Relaxed structures: IrPtTe6

In IrPtTe6, one Ir atom in 4 was replaced by Mn or Fe. All runs used one cell of 32 atoms, in which the atoms and the lattice relaxed.

Mn substituting for Ir in IrPtTe6 (R-3), 1 in 4, spin-polarized, relaxed in r2SCAN:
{"group": "R-3", "cell": {"a": 13.26, "c": 16.266}, "sites": [["Ir", "9d", 0, 0.5, 0.5], ["Mn", "3b", 0, 0, 0.5], ["Pt", "3a", 0, 0, 0], ["Pt", "9e", 0, 0.5, 0], ["Te", "18f", 0.0006, 0.8495, 0.7514], ["Te", "18f", 0.0075, 0.3519, 0.7454], ["Te", "18f", 0.0129, 0.1815, 0.5788], ["Te", "18f", 0.015, 0.8305, 0.0844]]}

Mn substituting for Ir in IrPtTe6 (R-3), 1 in 4, spin-polarized, relaxed in PBEsol:
{"group": "R-3", "cell": {"a": 13.054, "c": 15.994}, "sites": [["Ir", "9d", 0, 0.5, 0.5], ["Mn", "3b", 0, 0, 0.5], ["Pt", "3a", 0, 0, 0], ["Pt", "9e", 0, 0.5, 0], ["Te", "18f", 0.0009, 0.8515, 0.7513], ["Te", "18f", 0.0041, 0.3528, 0.7478], ["Te", "18f", 0.0168, 0.1764, 0.5809], ["Te", "18f", 0.0172, 0.8299, 0.0836]]}

Fe substituting for Ir in IrPtTe6 (R-3), 1 in 4, relaxed in r2SCAN:
{"group": "R-3", "cell": {"a": 13.2, "c": 16.182}, "sites": [["Fe", "3b", 0, 0, 0.5], ["Ir", "9d", 0, 0.5, 0.5], ["Pt", "3a", 0, 0, 0], ["Pt", "9e", 0, 0.5, 0], ["Te", "18f", 0.0024, 0.8503, 0.7501], ["Te", "18f", 0.0038, 0.3507, 0.7484], ["Te", "18f", 0.0146, 0.1735, 0.5806], ["Te", "18f", 0.0151, 0.8297, 0.0832]]}

Fe substituting for Ir in IrPtTe6 (R-3), 1 in 4, relaxed in PBEsol:
{"group": "R-3", "cell": {"a": 13.026, "c": 15.982}, "sites": [["Fe", "3b", 0, 0, 0.5], ["Ir", "9d", 0, 0.5, 0.5], ["Pt", "3a", 0, 0, 0], ["Pt", "9e", 0, 0.5, 0], ["Te", "18f", 0.0019, 0.8523, 0.7505], ["Te", "18f", 0.0032, 0.3527, 0.7488], ["Te", "18f", 0.0169, 0.1747, 0.5809], ["Te", "18f", 0.0177, 0.8298, 0.0832]]}
